W2ZrMoTe8 (Pm)

This crystal was modelled from WMoTe4 (Pmn21; itself made from WTe2 by substitution) by replacing 50% of the Mo by Zr in an ordered pattern.

Method
Structure relaxed by PBE+D3(BJ) in a DFT program.

Computing times, on virtual CPUs of a shared Intel Xeon (Granite Rapids) server
Method | k-points | One run
PBE+D3(BJ) | 9×5×3 | 3.1 min on 2 CPUs
r2SCAN+D3(BJ)+SOC | 9×5×3 | 17 min on 4 CPUs
One run is the wall time to compute the 12-atom cell from scratch, at fixed geometry with those k-points, plus any analysis of its bands, orbitals and charges, which differs between methods.

The density of states is a broadened average over interpolated bands, and can be 20% or more from the value at the Fermi level itself.

Structure
data_W2ZrMoTe8
_symmetry_space_group_name_H-M 'Pm'
_symmetry_Int_Tables_number 6
_cell_length_a 6.507
_cell_length_b 3.489
_cell_length_c 13.241
_cell_angle_alpha 90
_cell_angle_beta 93.99
_cell_angle_gamma 90
loop_
_atom_site_label
_atom_site_fract_x
_atom_site_fract_y
_atom_site_fract_z
Zr1 0.4458 0.5 0.0023
Mo1 0.5623 0 0.5001
Te1 0.8231 0.5 0.896
Te2 0.1561 0 0.4028
Te3 0.6477 0.5 0.3525
Te4 0.298 0 0.8435
Te5 0.8403 0 0.6636
Te6 0.1871 0.5 0.1655
Te7 0.7179 0 0.1247
Te8 0.3285 0.5 0.6122
W1 0.9229 0.5 0.5157
W2 0.0703 0 0.0118

Properties
Formation energy (eV/atom): PBE+D3(BJ) gives −0.252
Volume per atom (Å³): PBE+D3(BJ) gives 24.99
Density of states within 0.4 eV of E_F (states/eV per atom): PBE+D3(BJ) gives 0.42

It has no band gap in PBE+D3(BJ), and the states at the Fermi level are mainly Te p and W d.

Stability
Its PBE+D3(BJ) energy of mixing from WMoTe4 and WZrTe4 in the Pmn21 structure is +7 meV/atom.